Computed properties of Y4P4SeS3 (Cm)

This crystal was modelled from YPSe (P21/m) by replacing 75% of the Se by S in an ordered pattern.

r2SCAN: meta-GGA DFT, gave the structure
PBEsol: plane-wave DFT, relaxed for itself
PET-OMAD-S+D3(BJ): machine-learned potential, relaxed for itself

Computing times, on virtual CPUs of a shared Intel Xeon server
Method | k-points | One run
r2SCAN | 5×5×3 | 2.8 min on 1 CPU
PBEsol | 5×5×3 | 98 s on 1 CPU
r2SCAN+D3(BJ)-ATM | 5×5×3 | 1.8 min on 2 CPUs
r2SCANh | 3×3×2 | 3.9 min on 1 CPU
HSE06 | 3×3×2 | 2.6 min on 1 CPU
PET-OMAD-S+D3(BJ) | n/a | under 1 s on 1 CPU
One run is the wall time to compute the 12-atom cell from scratch, at fixed geometry with those k-points, plus any analysis of its bands, orbitals and charges, which differs between methods. Semilocal runs correct the energies, forces and stresses of r2SCANh and HSE06 for a coarse k-mesh, and a single run's time leaves them out.

The formation energy's elemental references include orthorhombic P and the S8 molecule.

Property | r2SCAN | PBEsol | PET-OMAD-S+D3(BJ)
Formation energy (eV/atom) | −1.762 | −1.625 | −1.739
Volume per atom (Å³) | 20.13 | 19.29 | 18.56
Bulk modulus (GPa) | n/a | 94 | 92
Shear modulus (GPa) | n/a | 63 | 65
Debye temperature from elasticity (K) | n/a | 451 | 453

It has no band gap in r2SCAN. It has none in HSE06 either.

At 0 K, r2SCAN finds no imaginary vibration at the zone centre. Its r2SCAN energy of mixing from YPSe and YPS in the P21/m structure is +9 meV/atom.

data_Y4P4SeS3
_symmetry_space_group_name_H-M 'Cm'
_symmetry_Int_Tables_number 8
_cell_length_a 7.644
_cell_length_b 7.422
_cell_length_c 9.251
_cell_angle_alpha 90
_cell_angle_beta 113
_cell_angle_gamma 90
loop_
_atom_site_label
_atom_site_fract_x
_atom_site_fract_y
_atom_site_fract_z
P1 0.034 0.2503 0.0056
P2 0.2168 0 0.9942
P3 0.7139 0 0.9928
S1 0.0607 0.2499 0.6281
Se1 0.6936 0 0.38
S2 0.1891 0 0.371
Y1 0.397 0.2502 0.2779
Y2 0.8538 0 0.7251
Y3 0.3493 0 0.7139